Relaxed structures: Au2Ag8Zn

The outermost plane of Ag on both faces of a (001) film of Au2Ag8Zn was replaced by Mg, Cu or Cd. The film has 22 atoms in its cell. They relaxed, at the in-plane lattice that an earlier step gave it.

A (001) film of Au2Ag8Zn, about 12 Å thick (on the ordered crystal's own axes), relaxed in PBEsol:
22
Lattice="4.0249 0 0 -2.0124 7.2983 0 0 0 24.6646" pbc="T T F"
Ag 2.012 5.103 6.661
Au 2.012 2.306 7.132
Ag 0 6.8 7.556
Ag 0 3.993 8.15
Ag 0 1.118 8.643
Zn 2.012 5.703 9.264
Ag 2.012 2.896 9.855
Ag 2.012 0.048 10.354
Ag 0 4.57 10.91
Au 0 1.761 11.484
Ag 2.012 6.227 12
Ag 2.012 3.449 12.664
Au 2.012 0.617 13.181
Ag 0 5.106 13.755
Ag 0 2.33 14.31
Ag 2.012 6.78 14.809
Zn 2.012 3.972 15.4
Ag 2.012 1.259 16.021
Ag 0 5.683 16.514
Ag 0 2.876 17.108
Au 0 0.071 17.533
Ag 2.012 4.572 18.004

A (001) film of Au2Ag8Zn, about 12 Å thick (on the ordered crystal's own axes), with Mg for the outermost Ag, relaxed in PBEsol:
22
Lattice="4.0249 0 0 -2.0124 7.2983 0 0 0 24.3429" pbc="T T F"
Mg 2.012 5.056 6.392
Au 2.012 2.316 6.951
Ag 0 6.761 7.402
Ag 0 4.023 7.946
Ag 0 1.123 8.457
Zn 2.012 5.744 9.176
Ag 2.012 2.916 9.666
Ag 2.012 0.074 10.194
Ag 0 4.585 10.736
Au 0 1.766 11.307
Ag 2.012 6.236 11.872
Ag 2.012 3.439 12.471
Au 2.012 0.611 13.035
Ag 0 5.091 13.607
Ag 0 2.304 14.149
Ag 2.012 6.76 14.677
Zn 2.012 3.931 15.167
Ag 2.012 1.255 15.886
Ag 0 5.653 16.397
Ag 0 2.914 16.941
Au 0 0.061 17.392
Mg 2.012 4.619 17.951

A (001) film of Au2Ag8Zn, about 12 Å thick (on the ordered crystal's own axes), with Cu for the outermost Ag, relaxed in PBEsol:
22
Lattice="4.0249 0 0 -2.0124 7.2983 0 0 0 24.3429" pbc="T T F"
Cu 2.012 5.044 6.82
Au 2.012 2.332 6.971
Ag 0 6.728 7.366
Ag 0 3.977 7.98
Ag 0 1.087 8.441
Zn 2.012 5.713 9.153
Ag 2.012 2.886 9.689
Ag 2.012 0.05 10.184
Ag 0 4.566 10.751
Au 0 1.754 11.312
Ag 2.012 6.232 11.847
Ag 2.012 3.444 12.495
Au 2.012 0.624 13.031
Ag 0 5.11 13.592
Ag 0 2.327 14.159
Ag 2.012 6.789 14.654
Zn 2.012 3.962 15.19
Ag 2.012 1.29 15.902
Ag 0 5.699 16.363
Ag 0 2.948 16.977
Au 0 0.045 17.372
Cu 2.012 4.631 17.522

A (001) film of Au2Ag8Zn, about 12 Å thick (on the ordered crystal's own axes), with Cd for the outermost Ag, relaxed in PBEsol:
22
Lattice="4.0249 0 0 -2.0124 7.2983 0 0 0 24.3429" pbc="T T F"
Cd 2.012 5.128 6.349
Au 2.012 2.333 6.954
Ag 0 6.814 7.371
Ag 0 4.04 7.972
Ag 0 1.143 8.464
Zn 2.012 5.751 9.182
Ag 2.012 2.913 9.671
Ag 2.012 0.067 10.176
Ag 0 4.586 10.74
Au 0 1.764 11.318
Ag 2.012 6.239 11.875
Ag 2.012 3.437 12.468
Au 2.012 0.614 13.025
Ag 0 5.09 13.603
Ag 0 2.311 14.167
Ag 2.012 6.763 14.672
Zn 2.012 3.925 15.161
Ag 2.012 1.235 15.879
Ag 0 5.635 16.37
Ag 0 2.861 16.972
Au 0 0.044 17.389
Cd 2.012 4.547 17.994
